Relaxed structures: InAlSb2

Biaxial strain was applied to InAlSb2 in the (001) plane. Positive strain is tensile. The atoms and the rest of the lattice relaxed, so that the only stress is the imposed one.

InAlSb2 (P-4m2), relaxed in LDA (our DFT code):
{"group": "P-4m2", "cell": {"a": 4.441, "c": 12.525}, "sites": [["Al", "2g", 0, 0.5, 0.8817], ["In", "2g", 0, 0.5, 0.3681], ["Sb", "1b", 0.5, 0.5, 0], ["Sb", "1c", 0.5, 0.5, 0.5], ["Sb", "2e", 0, 0, 0.2351]]}

InAlSb2 (P-4m2), relaxed in MS0 (VASP):
{"group": "P-4m2", "cell": {"a": 4.495, "c": 12.742}, "sites": [["Al", "2g", 0, 0.5, 0.8812], ["In", "2g", 0, 0.5, 0.3687], ["Sb", "1b", 0.5, 0.5, 0], ["Sb", "1c", 0.5, 0.5, 0.5], ["Sb", "2e", 0, 0, 0.2363]]}

InAlSb2 (P-4m2), relaxed in LAK (VASP):
{"group": "P-4m2", "cell": {"a": 4.573, "c": 12.991}, "sites": [["Al", "2g", 0, 0.5, 0.8825], ["In", "2g", 0, 0.5, 0.3675], ["Sb", "1b", 0.5, 0.5, 0], ["Sb", "1c", 0.5, 0.5, 0.5], ["Sb", "2e", 0, 0, 0.2334]]}

InAlSb2 (P-4m2), -1.6% biaxial strain in the (001) plane, relaxed in HSE06 (our DFT code):
{"group": "P-4m2", "cell": {"a": 4.421, "c": 12.909}, "sites": [["Al", "2g", 0, 0.5, 0.882], ["In", "2g", 0, 0.5, 0.3679], ["Sb", "1b", 0.5, 0.5, 0], ["Sb", "1c", 0.5, 0.5, 0.5], ["Sb", "2e", 0, 0, 0.2346]]}

InAlSb2 (P-4m2), -1.6% biaxial strain in the (001) plane, relaxed in PBEsol (VASP):
{"group": "P-4m2", "cell": {"a": 4.415, "c": 12.873}, "sites": [["Al", "2g", 0, 0.5, 0.8817], ["In", "2g", 0, 0.5, 0.3682], ["Sb", "1b", 0.5, 0.5, 0], ["Sb", "1c", 0.5, 0.5, 0.5], ["Sb", "2e", 0, 0, 0.2352]]}

InAlSb2 (P-4m2), -1.6% biaxial strain in the (001) plane, relaxed in r2SCAN (our DFT code):
{"group": "P-4m2", "cell": {"a": 4.426, "c": 12.933}, "sites": [["Al", "2g", 0, 0.5, 0.882], ["In", "2g", 0, 0.5, 0.3678], ["Sb", "1b", 0.5, 0.5, 0], ["Sb", "1c", 0.5, 0.5, 0.5], ["Sb", "2e", 0, 0, 0.2344]]}

InAlSb2 (P-4m2), -1.6% biaxial strain in the (001) plane, relaxed in MS0 (VASP):
{"group": "P-4m2", "cell": {"a": 4.424, "c": 12.935}, "sites": [["Al", "2g", 0, 0.5, 0.8812], ["In", "2g", 0, 0.5, 0.3684], ["Sb", "1b", 0.5, 0.5, 0], ["Sb", "1c", 0.5, 0.5, 0.5], ["Sb", "2e", 0, 0, 0.2362]]}

InAlSb2 (P-4m2), -1.6% biaxial strain in the (001) plane, relaxed in LAK (VASP):
{"group": "P-4m2", "cell": {"a": 4.501, "c": 13.163}, "sites": [["Al", "2g", 0, 0.5, 0.8826], ["In", "2g", 0, 0.5, 0.3673], ["Sb", "1b", 0.5, 0.5, 0], ["Sb", "1c", 0.5, 0.5, 0.5], ["Sb", "2e", 0, 0, 0.2333]]}

InAlSb2 (P-4m2), -0.8% biaxial strain in the (001) plane, relaxed in HSE06 (our DFT code):
{"group": "P-4m2", "cell": {"a": 4.457, "c": 12.811}, "sites": [["Al", "2g", 0, 0.5, 0.882], ["In", "2g", 0, 0.5, 0.3678], ["Sb", "1b", 0.5, 0.5, 0], ["Sb", "1c", 0.5, 0.5, 0.5], ["Sb", "2e", 0, 0, 0.2345]]}

InAlSb2 (P-4m2), -0.8% biaxial strain in the (001) plane, relaxed in PBEsol (VASP):
{"group": "P-4m2", "cell": {"a": 4.451, "c": 12.768}, "sites": [["Al", "2g", 0, 0.5, 0.8817], ["In", "2g", 0, 0.5, 0.3681], ["Sb", "1b", 0.5, 0.5, 0], ["Sb", "1c", 0.5, 0.5, 0.5], ["Sb", "2e", 0, 0, 0.2351]]}

InAlSb2 (P-4m2), -0.8% biaxial strain in the (001) plane, relaxed in r2SCAN (our DFT code):
{"group": "P-4m2", "cell": {"a": 4.462, "c": 12.832}, "sites": [["Al", "2g", 0, 0.5, 0.882], ["In", "2g", 0, 0.5, 0.3678], ["Sb", "1b", 0.5, 0.5, 0], ["Sb", "1c", 0.5, 0.5, 0.5], ["Sb", "2e", 0, 0, 0.2343]]}

InAlSb2 (P-4m2), -0.8% biaxial strain in the (001) plane, relaxed in MS0 (VASP):
{"group": "P-4m2", "cell": {"a": 4.46, "c": 12.84}, "sites": [["Al", "2g", 0, 0.5, 0.8812], ["In", "2g", 0, 0.5, 0.3685], ["Sb", "1b", 0.5, 0.5, 0], ["Sb", "1c", 0.5, 0.5, 0.5], ["Sb", "2e", 0, 0, 0.2362]]}

InAlSb2 (P-4m2), -0.8% biaxial strain in the (001) plane, relaxed in LAK (VASP):
{"group": "P-4m2", "cell": {"a": 4.538, "c": 13.078}, "sites": [["Al", "2g", 0, 0.5, 0.8825], ["In", "2g", 0, 0.5, 0.3675], ["Sb", "1b", 0.5, 0.5, 0], ["Sb", "1c", 0.5, 0.5, 0.5], ["Sb", "2e", 0, 0, 0.2334]]}

InAlSb2 (P-4m2), +0.8% biaxial strain in the (001) plane, relaxed in HSE06 (our DFT code):
{"group": "P-4m2", "cell": {"a": 4.529, "c": 12.61}, "sites": [["Al", "2g", 0, 0.5, 0.8821], ["In", "2g", 0, 0.5, 0.3677], ["Sb", "1b", 0.5, 0.5, 0], ["Sb", "1c", 0.5, 0.5, 0.5], ["Sb", "2e", 0, 0, 0.2343]]}

InAlSb2 (P-4m2), +0.8% biaxial strain in the (001) plane, relaxed in PBEsol (VASP):
{"group": "P-4m2", "cell": {"a": 4.523, "c": 12.552}, "sites": [["Al", "2g", 0, 0.5, 0.8819], ["In", "2g", 0, 0.5, 0.3679], ["Sb", "1b", 0.5, 0.5, 0], ["Sb", "1c", 0.5, 0.5, 0.5], ["Sb", "2e", 0, 0, 0.2348]]}

InAlSb2 (P-4m2), +0.8% biaxial strain in the (001) plane, relaxed in r2SCAN (our DFT code):
{"group": "P-4m2", "cell": {"a": 4.534, "c": 12.627}, "sites": [["Al", "2g", 0, 0.5, 0.8822], ["In", "2g", 0, 0.5, 0.3677], ["Sb", "1b", 0.5, 0.5, 0], ["Sb", "1c", 0.5, 0.5, 0.5], ["Sb", "2e", 0, 0, 0.2341]]}

InAlSb2 (P-4m2), +0.8% biaxial strain in the (001) plane, relaxed in MS0 (VASP):
{"group": "P-4m2", "cell": {"a": 4.532, "c": 12.642}, "sites": [["Al", "2g", 0, 0.5, 0.8811], ["In", "2g", 0, 0.5, 0.3689], ["Sb", "1b", 0.5, 0.5, 0], ["Sb", "1c", 0.5, 0.5, 0.5], ["Sb", "2e", 0, 0, 0.2364]]}

InAlSb2 (P-4m2), +0.8% biaxial strain in the (001) plane, relaxed in LAK (VASP):
{"group": "P-4m2", "cell": {"a": 4.611, "c": 12.901}, "sites": [["Al", "2g", 0, 0.5, 0.8826], ["In", "2g", 0, 0.5, 0.3675], ["Sb", "1b", 0.5, 0.5, 0], ["Sb", "1c", 0.5, 0.5, 0.5], ["Sb", "2e", 0, 0, 0.2333]]}

InAlSb2 (P-4m2), +1.6% biaxial strain in the (001) plane, relaxed in HSE06 (our DFT code):
{"group": "P-4m2", "cell": {"a": 4.565, "c": 12.508}, "sites": [["Al", "2g", 0, 0.5, 0.8822], ["In", "2g", 0, 0.5, 0.3676], ["Sb", "1b", 0.5, 0.5, 0], ["Sb", "1c", 0.5, 0.5, 0.5], ["Sb", "2e", 0, 0, 0.2342]]}

InAlSb2 (P-4m2), +1.6% biaxial strain in the (001) plane, relaxed in PBEsol (VASP):
{"group": "P-4m2", "cell": {"a": 4.559, "c": 12.442}, "sites": [["Al", "2g", 0, 0.5, 0.882], ["In", "2g", 0, 0.5, 0.3678], ["Sb", "1b", 0.5, 0.5, 0], ["Sb", "1c", 0.5, 0.5, 0.5], ["Sb", "2e", 0, 0, 0.2346]]}

InAlSb2 (P-4m2), +1.6% biaxial strain in the (001) plane, relaxed in r2SCAN (our DFT code):
{"group": "P-4m2", "cell": {"a": 4.57, "c": 12.523}, "sites": [["Al", "2g", 0, 0.5, 0.8822], ["In", "2g", 0, 0.5, 0.3676], ["Sb", "1b", 0.5, 0.5, 0], ["Sb", "1c", 0.5, 0.5, 0.5], ["Sb", "2e", 0, 0, 0.234]]}

InAlSb2 (P-4m2), +1.6% biaxial strain in the (001) plane, relaxed in LDA (our DFT code):
{"group": "P-4m2", "cell": {"a": 4.512, "c": 12.305}, "sites": [["Al", "2g", 0, 0.5, 0.8819], ["In", "2g", 0, 0.5, 0.3679], ["Sb", "1b", 0.5, 0.5, 0], ["Sb", "1c", 0.5, 0.5, 0.5], ["Sb", "2e", 0, 0, 0.2347]]}

InAlSb2 (P-4m2), +1.6% biaxial strain in the (001) plane, relaxed in MS0 (VASP):
{"group": "P-4m2", "cell": {"a": 4.568, "c": 12.534}, "sites": [["Al", "2g", 0, 0.5, 0.881], ["In", "2g", 0, 0.5, 0.3694], ["Sb", "1b", 0.5, 0.5, 0], ["Sb", "1c", 0.5, 0.5, 0.5], ["Sb", "2e", 0, 0, 0.2367]]}

InAlSb2 (P-4m2), +1.6% biaxial strain in the (001) plane, relaxed in LAK (VASP):
{"group": "P-4m2", "cell": {"a": 4.648, "c": 12.809}, "sites": [["Al", "2g", 0, 0.5, 0.8826], ["In", "2g", 0, 0.5, 0.3673], ["Sb", "1b", 0.5, 0.5, 0], ["Sb", "1c", 0.5, 0.5, 0.5], ["Sb", "2e", 0, 0, 0.2332]]}

InAlSb2 (P-4m2), +1.6% biaxial strain in the (001) plane, other dimensions held, relaxed in HSE06 (our DFT code):
{"group": "P-4m2", "cell": {"a": 4.565, "c": 12.711}, "sites": [["Al", "2g", 0, 0.5, 0.8821], ["In", "2g", 0, 0.5, 0.3678], ["Sb", "1b", 0.5, 0.5, 0], ["Sb", "1c", 0.5, 0.5, 0.5], ["Sb", "2e", 0, 0, 0.2345]]}

InAlSb2 (P-4m2), +1.6% biaxial strain in the (001) plane, other dimensions held, relaxed in PBEsol (VASP):
{"group": "P-4m2", "cell": {"a": 4.559, "c": 12.661}, "sites": [["Al", "2g", 0, 0.5, 0.8819], ["In", "2g", 0, 0.5, 0.368], ["Sb", "1b", 0.5, 0.5, 0], ["Sb", "1c", 0.5, 0.5, 0.5], ["Sb", "2e", 0, 0, 0.235]]}

InAlSb2 (P-4m2), +1.6% biaxial strain in the (001) plane, other dimensions held, relaxed in r2SCAN (our DFT code):
{"group": "P-4m2", "cell": {"a": 4.57, "c": 12.731}, "sites": [["Al", "2g", 0, 0.5, 0.8821], ["In", "2g", 0, 0.5, 0.3677], ["Sb", "1b", 0.5, 0.5, 0], ["Sb", "1c", 0.5, 0.5, 0.5], ["Sb", "2e", 0, 0, 0.2343]]}

InAlSb2 (P-4m2), +1.6% biaxial strain in the (001) plane, other dimensions held, relaxed in MS0 (VASP):
{"group": "P-4m2", "cell": {"a": 4.568, "c": 12.742}, "sites": [["Al", "2g", 0, 0.5, 0.8812], ["In", "2g", 0, 0.5, 0.3687], ["Sb", "1b", 0.5, 0.5, 0], ["Sb", "1c", 0.5, 0.5, 0.5], ["Sb", "2e", 0, 0, 0.2363]]}

InAlSb2 (P-4m2), +1.6% biaxial strain in the (001) plane, other dimensions held, relaxed in LAK (VASP):
{"group": "P-4m2", "cell": {"a": 4.648, "c": 12.987}, "sites": [["Al", "2g", 0, 0.5, 0.8825], ["In", "2g", 0, 0.5, 0.3676], ["Sb", "1b", 0.5, 0.5, 0], ["Sb", "1c", 0.5, 0.5, 0.5], ["Sb", "2e", 0, 0, 0.2334]]}
